Relaxed structures: SnWO5

Biaxial strain was applied to SnWO5 in the (001) plane. Positive strain is tensile. Indices refer to the conventional cell of the ordered crystal (Pmma). The atoms and the rest of the lattice relaxed, so that the only stress is the imposed one.

SnWO5 (Pmma), -0.8% biaxial strain in the (001) plane, relaxed in rev-vdW-DF2 (VASP):
{"group": "Pmma", "cell": {"a": 3.842, "b": 3.692, "c": 14.686}, "sites": [["O", "2e", 0.25, 0, 0.0533], ["O", "2e", 0.25, 0, 0.4312], ["O", "2e", 0.25, 0, 0.7161], ["O", "2f", 0.25, 0.5, 0.5744], ["O", "2f", 0.25, 0.5, 0.8533], ["Sn", "2e", 0.25, 0, 0.9056], ["W", "2e", 0.25, 0, 0.5996]]}

SnWO5 (Pmma), -1.6% biaxial strain in the (001) plane, relaxed in rev-vdW-DF2 (VASP):
{"group": "Pmma", "cell": {"a": 3.811, "b": 3.662, "c": 14.953}, "sites": [["O", "2e", 0.25, 0, 0.0519], ["O", "2e", 0.25, 0, 0.4307], ["O", "2e", 0.25, 0, 0.7144], ["O", "2f", 0.25, 0.5, 0.5725], ["O", "2f", 0.25, 0.5, 0.8525], ["Sn", "2e", 0.25, 0, 0.9061], ["W", "2e", 0.25, 0, 0.6001]]}

SnWO5 (Pmma), -2.4% biaxial strain in the (001) plane, relaxed in rev-vdW-DF2 (VASP):
{"group": "Pmma", "cell": {"a": 3.78, "b": 3.632, "c": 15.23}, "sites": [["O", "2e", 0.25, 0, 0.0507], ["O", "2e", 0.25, 0, 0.4299], ["O", "2e", 0.25, 0, 0.7131], ["O", "2f", 0.25, 0.5, 0.5709], ["O", "2f", 0.25, 0.5, 0.852], ["Sn", "2e", 0.25, 0, 0.9065], ["W", "2e", 0.25, 0, 0.6009]]}

SnWO5 (Pmma), -2.4% biaxial strain in the (001) plane, other dimensions held, relaxed in rev-vdW-DF2 (VASP):
{"group": "Pmma", "cell": {"a": 3.78, "b": 3.632, "c": 14.42}, "sites": [["O", "2e", 0.25, 0, 0.0536], ["O", "2e", 0.25, 0, 0.4292], ["O", "2e", 0.25, 0, 0.7213], ["O", "2f", 0.25, 0.5, 0.5725], ["O", "2f", 0.25, 0.5, 0.8483], ["Sn", "2e", 0.25, 0, 0.9029], ["W", "2e", 0.25, 0, 0.6028]]}
